Relaxed structures from a DFT study of Ti on Zn's site in ZnO (P63mc)

They can include metastable forms, forms that only their symmetry keeps from distorting, and reference structures, such as a clean host or a free molecule. Many lattices were held, and may come from another functional.

A supercell with the defect (36 O, 1 Ti and 35 Zn atoms, charge +2), relaxed in r2SCAN:
72
Lattice="9.7223 0 0 4.8612 8.4198 0 0 0 10.4402" pbc="T T T"
Zn 3.308 1.902 0.014
Zn 6.423 1.903 0.014
Zn 8.05 4.721 0.014
Zn 11.403 4.72 0.014
Zn 6.492 7.419 0.014
Zn 12.961 7.418 0.014
Zn 9.726 7.487 0.018
O 9.719 1.868 1.841
O 3.229 1.869 1.969
O 6.487 1.869 1.969
O 4.858 4.675 1.963
O 8.103 4.667 1.97
O 11.336 4.667 1.969
O 6.474 7.489 1.969
O 9.719 7.482 1.984
O 12.965 7.488 1.969
Zn 4.857 0.93 2.622
Zn 3.247 3.745 2.623
Zn 6.468 3.745 2.623
Zn 4.858 6.534 2.623
Zn 8.1 6.546 2.622
Zn 11.337 6.546 2.622
Zn 1.677 0.897 2.653
Zn 8.037 0.897 2.653
Zn 9.718 3.806 2.653
O 1.613 0.943 4.598
O 4.864 0.942 4.591
O 8.114 0.943 4.597
O 3.24 3.743 4.592
O 6.487 3.743 4.591
O 9.725 3.732 4.598
O 8.101 6.549 4.591
O 11.349 6.549 4.591
O 4.864 6.554 4.591
Zn 3.252 1.88 5.222
Zn 6.477 1.88 5.221
Zn 9.725 1.873 5.24
Zn 4.865 4.68 5.211
Zn 8.096 4.684 5.222
Zn 11.356 4.684 5.222
Zn 6.484 7.476 5.222
Zn 9.726 7.487 5.207
Zn 12.968 7.476 5.222
O 3.236 1.869 7.214
O 6.481 1.869 7.214
O 9.719 1.869 7.248
O 4.859 4.676 7.193
O 8.101 4.674 7.214
O 11.338 4.674 7.214
O 6.479 7.485 7.214
O 9.72 7.483 7.188
O 12.961 7.485 7.214
Zn 1.635 0.923 7.758
Zn 4.858 0.923 7.804
Zn 8.08 0.923 7.758
Zn 3.247 3.746 7.81
Zn 6.468 3.746 7.81
Zn 9.719 3.761 7.758
Zn 4.858 6.535 7.81
Zn 8.108 6.552 7.804
Zn 11.33 6.552 7.804
O 4.864 0.928 9.797
O 3.236 3.74 9.799
O 6.493 3.74 9.799
O 4.864 6.561 9.799
O 8.113 6.556 9.797
O 11.338 6.556 9.797
O 1.525 0.995 9.858
O 8.203 0.995 9.858
O 9.725 3.631 9.858
Ti 9.726 1.874 10.436
Zn 4.865 4.681 10.429

A supercell with the defect (96 O, 1 Ti and 95 Zn atoms, charge +2), relaxed in r2SCAN:
192
Lattice="12.9631 0 0 6.4815 11.2264 0 0 0 15.6603" pbc="T T T"
Zn 3.315 1.902 0.014
Zn 9.648 1.901 0.014
Zn 11.28 4.728 0.015
Zn 14.647 4.727 0.015
Zn 12.964 7.499 0.003
Zn 8.113 10.212 0.014
Zn 17.814 10.212 0.014
Zn 11.355 10.284 0.003
Zn 14.572 10.284 0.003
O 12.962 1.87 1.835
O 3.228 1.873 1.97
O 6.481 1.87 1.964
O 9.733 1.873 1.97
O 4.857 4.675 1.965
O 8.105 4.675 1.965
O 11.346 4.666 1.97
O 14.579 4.666 1.97
O 6.481 7.488 1.965
O 9.721 7.483 1.964
O 12.962 7.479 1.976
O 16.203 7.483 1.964
O 8.093 10.299 1.97
O 11.338 10.292 1.976
O 14.587 10.292 1.976
O 17.831 10.298 1.969
Zn 4.872 0.933 2.619
Zn 8.089 0.933 2.619
Zn 3.253 3.749 2.63
Zn 6.481 3.744 2.607
Zn 9.708 3.749 2.63
Zn 4.863 6.546 2.607
Zn 8.099 6.547 2.607
Zn 11.337 6.559 2.619
Zn 14.587 6.559 2.619
Zn 6.48 9.339 2.63
Zn 9.729 9.345 2.619
Zn 16.195 9.344 2.619
Zn 12.962 9.354 2.614
Zn 1.681 0.899 2.654
Zn 11.278 0.898 2.654
Zn 12.962 3.812 2.654
O 1.607 0.944 4.589
O 4.855 0.94 4.587
O 8.11 0.939 4.587
O 11.357 0.944 4.589
O 3.236 3.74 4.594
O 6.482 3.742 4.581
O 9.729 3.74 4.593
O 12.964 3.727 4.589
O 4.861 6.55 4.581
O 8.103 6.55 4.581
O 11.344 6.542 4.587
O 14.584 6.542 4.588
O 6.482 9.362 4.593
O 9.716 9.361 4.587
O 12.964 9.356 4.587
O 16.211 9.36 4.587
Zn 3.245 1.875 5.242
Zn 6.483 1.873 5.221
Zn 9.72 1.875 5.242
Zn 4.865 4.68 5.221
Zn 8.1 4.68 5.221
Zn 11.34 4.68 5.242
Zn 14.588 4.68 5.242
Zn 6.482 7.482 5.221
Zn 9.722 7.485 5.222
Zn 12.964 7.486 5.223
Zn 16.206 7.484 5.222
Zn 8.102 10.288 5.242
Zn 11.344 10.291 5.222
Zn 14.584 10.291 5.222
Zn 17.826 10.288 5.242
Zn 12.964 1.872 5.272
O 3.234 1.869 7.214
O 6.481 1.87 7.198
O 9.728 1.869 7.214
O 12.963 1.871 7.238
O 4.858 4.676 7.198
O 8.104 4.676 7.198
O 11.347 4.673 7.214
O 14.578 4.673 7.214
O 6.481 7.487 7.198
O 9.723 7.485 7.198
O 12.962 7.482 7.199
O 16.202 7.485 7.198
O 8.1 10.297 7.214
O 11.34 10.292 7.198
O 14.585 10.292 7.198
O 17.826 10.297 7.214
Zn 4.863 0.934 7.828
Zn 8.098 0.934 7.828
Zn 3.243 3.743 7.836
Zn 6.481 3.742 7.822
Zn 9.719 3.744 7.836
Zn 4.861 6.548 7.822
Zn 8.101 6.548 7.823
Zn 11.341 6.552 7.829
Zn 14.583 6.552 7.829
Zn 6.481 9.351 7.836
Zn 9.724 9.353 7.829
Zn 12.963 9.355 7.819
Zn 16.201 9.353 7.829
Zn 1.624 0.933 7.86
Zn 11.338 0.933 7.86
Zn 12.962 3.747 7.86
O 4.862 0.936 9.813
O 8.103 0.936 9.812
O 3.241 3.742 9.822
O 6.483 3.742 9.805
O 9.723 3.743 9.822
O 4.862 6.55 9.805
O 8.104 6.55 9.805
O 11.343 6.549 9.813
O 14.585 6.549 9.813
O 6.482 9.356 9.823
O 9.723 9.356 9.814
O 12.964 9.356 9.801
O 16.205 9.356 9.813
O 1.621 0.936 9.851
O 11.343 0.936 9.851
O 12.964 3.743 9.85
Zn 3.256 1.876 10.435
Zn 6.482 1.875 10.425
Zn 9.709 1.876 10.435
Zn 12.964 1.872 10.441
Zn 4.869 4.682 10.425
Zn 8.096 4.682 10.425
Zn 11.333 4.688 10.436
Zn 14.595 4.688 10.436
Zn 6.483 7.477 10.425
Zn 9.721 7.484 10.426
Zn 12.964 7.49 10.423
Zn 16.208 7.483 10.426
Zn 8.106 10.278 10.436
Zn 11.348 10.289 10.423
Zn 14.581 10.289 10.423
Zn 17.822 10.278 10.436
O 3.243 1.872 12.442
O 6.481 1.873 12.414
O 9.719 1.872 12.441
O 4.864 4.679 12.413
O 8.098 4.679 12.413
O 11.34 4.679 12.442
O 14.585 4.679 12.441
O 6.481 7.48 12.413
O 9.72 7.483 12.415
O 12.963 7.486 12.41
O 16.206 7.482 12.414
O 8.102 10.288 12.442
O 11.344 10.29 12.411
O 14.582 10.29 12.41
O 17.824 10.287 12.442
O 12.962 1.87 12.478
Zn 1.642 0.923 12.969
Zn 4.876 0.926 13.027
Zn 8.085 0.926 13.027
Zn 11.319 0.922 12.968
Zn 6.481 3.743 13.032
Zn 3.258 3.751 13.031
Zn 9.704 3.751 13.031
Zn 12.963 3.767 12.969
Zn 4.862 6.547 13.032
Zn 8.101 6.548 13.032
Zn 11.343 6.566 13.028
Zn 14.583 6.566 13.027
Zn 6.481 9.334 13.031
Zn 9.737 9.347 13.028
Zn 16.188 9.346 13.027
Zn 12.963 9.355 13.031
O 4.853 0.927 15.018
O 8.111 0.926 15.017
O 3.233 3.738 15.022
O 6.482 3.735 15.018
O 9.731 3.738 15.022
O 11.356 6.546 15.018
O 14.572 6.546 15.018
O 4.856 6.553 15.018
O 8.109 6.553 15.018
O 6.482 9.366 15.022
O 9.726 9.368 15.018
O 12.963 9.356 15.017
O 16.201 9.367 15.018
O 1.522 0.994 15.078
O 11.44 0.992 15.078
O 12.964 3.627 15.078
Zn 6.482 1.867 15.648
Ti 12.962 1.871 15.65
Zn 4.876 4.686 15.649
Zn 8.089 4.686 15.649
Zn 6.482 7.469 15.648
Zn 9.726 7.486 15.648
Zn 16.201 7.486 15.648

A supercell with the defect (36 O, 1 Ti and 35 Zn atoms, charge +2), relaxed in HSE06 with r2SCAN's correction to the forces for the k-mesh:
72
Lattice="9.7644 0 0 4.8822 8.4562 0 0 0 10.4873" pbc="T T T"
Zn 3.319 1.912 0.015
Zn 6.452 1.912 0.015
Zn 8.082 4.736 0.015
Zn 11.452 4.737 0.015
Zn 6.515 7.451 0.015
Zn 9.767 7.518 0.016
Zn 13.019 7.451 0.016
O 9.763 1.878 1.831
O 3.245 1.878 1.979
O 6.516 1.878 1.979
O 4.88 4.696 1.974
O 8.138 4.689 1.979
O 11.386 4.69 1.979
O 6.503 7.522 1.979
O 9.762 7.515 1.993
O 13.022 7.522 1.98
Zn 4.88 0.934 2.634
Zn 3.262 3.762 2.636
Zn 6.497 3.762 2.635
Zn 4.88 6.563 2.636
Zn 8.137 6.577 2.634
Zn 11.386 6.577 2.634
Zn 1.69 0.9 2.663
Zn 8.071 0.901 2.663
Zn 9.762 3.832 2.663
O 1.62 0.945 4.616
O 4.884 0.944 4.613
O 8.148 0.946 4.616
O 9.766 3.75 4.615
O 3.254 3.758 4.614
O 6.513 3.758 4.613
O 4.884 6.581 4.614
O 8.135 6.576 4.613
O 11.396 6.576 4.613
Zn 3.266 1.887 5.244
Zn 6.502 1.887 5.243
Zn 4.884 4.699 5.237
Zn 8.128 4.704 5.244
Zn 11.404 4.704 5.244
Zn 6.511 7.506 5.244
Zn 9.766 7.518 5.234
Zn 13.023 7.507 5.244
Zn 9.767 1.881 5.253
O 3.25 1.876 7.247
O 6.511 1.876 7.247
O 4.88 4.697 7.23
O 8.138 4.695 7.247
O 11.387 4.695 7.247
O 6.508 7.519 7.248
O 9.762 7.515 7.226
O 13.017 7.519 7.247
O 9.763 1.878 7.271
Zn 1.64 0.929 7.783
Zn 4.88 0.927 7.841
Zn 8.12 0.93 7.782
Zn 3.261 3.761 7.846
Zn 6.498 3.761 7.846
Zn 9.762 3.774 7.783
Zn 4.879 6.565 7.846
Zn 8.143 6.58 7.842
Zn 11.381 6.58 7.841
O 4.885 0.934 9.847
O 3.249 3.755 9.846
O 6.519 3.755 9.845
O 4.884 6.588 9.846
O 8.144 6.582 9.848
O 11.388 6.582 9.847
O 1.515 1.007 9.908
O 8.256 1.009 9.908
O 9.766 3.627 9.908
Ti 9.768 1.882 10.485
Zn 4.884 4.7 10.478

A supercell with the defect (36 O, 1 Ti and 35 Zn atoms, charge +2), relaxed in PBEsol with r2SCAN's correction to the forces for the k-mesh:
72
Lattice="9.708 0 0 4.854 8.4074 0 0 0 10.449" pbc="T T T"
Zn 3.3 1.899 0.015
Zn 6.418 1.9 0.015
Zn 8.04 4.712 0.015
Zn 11.384 4.712 0.015
Zn 6.482 7.411 0.015
Zn 12.943 7.411 0.015
Zn 9.713 7.477 0.02
O 9.705 1.866 1.841
O 3.224 1.866 1.97
O 6.479 1.867 1.97
O 4.851 4.669 1.964
O 8.091 4.661 1.97
O 11.318 4.66 1.97
O 6.464 7.479 1.97
O 9.705 7.471 1.984
O 12.946 7.479 1.97
Zn 4.851 0.929 2.625
Zn 3.241 3.739 2.626
Zn 6.458 3.739 2.626
Zn 4.85 6.525 2.626
Zn 8.088 6.537 2.625
Zn 11.321 6.537 2.625
Zn 1.671 0.898 2.658
Zn 8.03 0.899 2.659
Zn 9.703 3.8 2.659
O 1.61 0.942 4.601
O 4.857 0.94 4.593
O 8.103 0.942 4.601
O 3.235 3.737 4.593
O 6.477 3.737 4.594
O 9.71 3.727 4.601
O 4.857 6.545 4.593
O 8.089 6.539 4.593
O 11.332 6.539 4.593
Zn 3.247 1.876 5.227
Zn 6.467 1.877 5.228
Zn 9.712 1.871 5.249
Zn 4.857 4.673 5.216
Zn 8.084 4.678 5.228
Zn 11.339 4.678 5.228
Zn 6.475 7.465 5.228
Zn 9.712 7.476 5.213
Zn 12.949 7.466 5.227
O 3.231 1.865 7.217
O 6.471 1.865 7.218
O 4.851 4.668 7.196
O 8.088 4.667 7.218
O 11.321 4.667 7.218
O 6.469 7.472 7.218
O 9.705 7.471 7.193
O 12.941 7.472 7.217
O 9.705 1.866 7.253
Zn 1.633 0.92 7.768
Zn 4.85 0.92 7.813
Zn 8.068 0.92 7.767
Zn 3.242 3.739 7.818
Zn 6.458 3.738 7.818
Zn 9.704 3.754 7.768
Zn 4.85 6.524 7.818
Zn 8.096 6.541 7.813
Zn 11.313 6.541 7.813
O 4.858 0.928 9.804
O 3.231 3.734 9.804
O 6.483 3.735 9.804
O 8.102 6.547 9.804
O 11.322 6.546 9.804
O 4.858 6.551 9.804
O 1.523 0.994 9.864
O 8.191 0.994 9.864
O 9.712 3.625 9.864
Ti 9.712 1.872 10.447
Zn 4.858 4.674 10.441
